Relaxed structures: Cd3MgZn2O6

In Cd3MgZn2O6, every Zn atom was replaced by Co or Cu. Each began in the structure of Cd3MgZn2O6, and the atoms and the lattice relaxed within its symmetry.

Cd3MgZn2O6 (P31m), relaxed in WC (Quantum ESPRESSO):
{"group": "P31m", "cell": {"a": 5.854, "c": 5.636}, "sites": [["Cd", "3c", 0, 0.3348, 0.0115], ["Mg", "1a", 0, 0, 0.5051], ["O", "1a", 0, 0, 0.8503], ["O", "2b", "1/3", "2/3", 0.8448], ["O", "3c", 0, 0.3334, 0.4009], ["Zn", "2b", "1/3", "2/3", 0.4998]]}

Cd3MgZn2O6 (P31m), relaxed in r2SCAN+rVV10 (our DFT code):
{"group": "P31m", "cell": {"a": 5.831, "c": 5.619}, "sites": [["Cd", "3c", 0, 0.6655, 0.0111], ["Mg", "1a", 0, 0, 0.5055], ["O", "1a", 0, 0, 0.8494], ["O", "2b", "1/3", "2/3", 0.845], ["O", "3c", 0, 0.6676, 0.401], ["Zn", "2b", "1/3", "2/3", 0.5005]]}

Cd3MgZn2O6 (P31m), relaxed in LDA (SIESTA):
{"group": "P31m", "cell": {"a": 5.809, "c": 5.554}, "sites": [["Cd", "3c", 0, 0.3357, 0.9897], ["Mg", "1a", 0, 0, 0.4952], ["O", "1a", 0, 0, 0.1465], ["O", "2b", "1/3", "2/3", 0.1545], ["O", "3c", 0, 0.3353, 0.5987], ["Zn", "2b", "1/3", "2/3", 0.5011]]}

Cd3MgCo2O6 (P31m), spin-polarized, not the ground state, relaxed in PBEsol (our DFT code):
{"group": "P31m", "cell": {"a": 5.795, "c": 5.632}, "sites": [["Cd", "3c", 0, 0.6626, 0.0134], ["Co", "2b", "1/3", "2/3", 0.4979], ["Mg", "1a", 0, 0, 0.5091], ["O", "1a", 0, 0, 0.8541], ["O", "2b", "1/3", "2/3", 0.8342], ["O", "3c", 0, 0.6617, 0.4047]]}

Cd3MgCo2O6 (P31m), spin-polarized, not the ground state, relaxed in r2SCAN+rVV10 (our DFT code):
{"group": "P31m", "cell": {"a": 5.834, "c": 5.607}, "sites": [["Cd", "3c", 0, 0.6649, 0.0118], ["Co", "2b", "1/3", "2/3", 0.499], ["Mg", "1a", 0, 0, 0.5063], ["O", "1a", 0, 0, 0.8509], ["O", "2b", "1/3", "2/3", 0.8418], ["O", "3c", 0, 0.6678, 0.4026]]}

Cd3MgCu2O6 (P31m), spin-polarized, relaxed in PBEsol (our DFT code):
{"group": "P31m", "cell": {"a": 5.822, "c": 5.586}, "sites": [["Cd", "3c", 0, 0.3391, 0.988], ["Cu", "2b", "1/3", "2/3", 0.5071], ["Mg", "1a", 0, 0, 0.4887], ["O", "1a", 0, 0, 0.1408], ["O", "2b", "1/3", "2/3", 0.1613], ["O", "3c", 0, 0.3365, 0.5959]]}

Cd3MgCu2O6 (P31m), spin-polarized, relaxed in WC (Quantum ESPRESSO):
{"group": "P31m", "cell": {"a": 5.835, "c": 5.6}, "sites": [["Cd", "3c", 0, 0.3391, 0.9876], ["Cu", "2b", "1/3", "2/3", 0.5078], ["Mg", "1a", 0, 0, 0.4884], ["O", "1a", 0, 0, 0.1414], ["O", "2b", "1/3", "2/3", 0.1624], ["O", "3c", 0, 0.3358, 0.5951]]}

Cd3MgCu2O6 (P31m), spin-polarized, relaxed in r2SCAN+rVV10 (our DFT code):
{"group": "P31m", "cell": {"a": 5.888, "c": 5.466}, "sites": [["Cd", "3c", 0, 0.6615, 0.0085], ["Cu", "2b", "1/3", "2/3", 0.4912], ["Mg", "1a", 0, 0, 0.5092], ["O", "1a", 0, 0, 0.863], ["O", "2b", "1/3", "2/3", 0.8381], ["O", "3c", 0, 0.6694, 0.4085]]}

Cd3MgCu2O6 (P31m), spin-polarized, relaxed in LDA (SIESTA):
{"group": "P31m", "cell": {"a": 5.791, "c": 5.524}, "sites": [["Cd", "3c", 0, 0.6603, 0.0114], ["Cu", "2b", "1/3", "2/3", 0.492], ["Mg", "1a", 0, 0, 0.5109], ["O", "1a", 0, 0, 0.8613], ["O", "2b", "1/3", "2/3", 0.8389], ["O", "3c", 0, 0.6627, 0.4046]]}
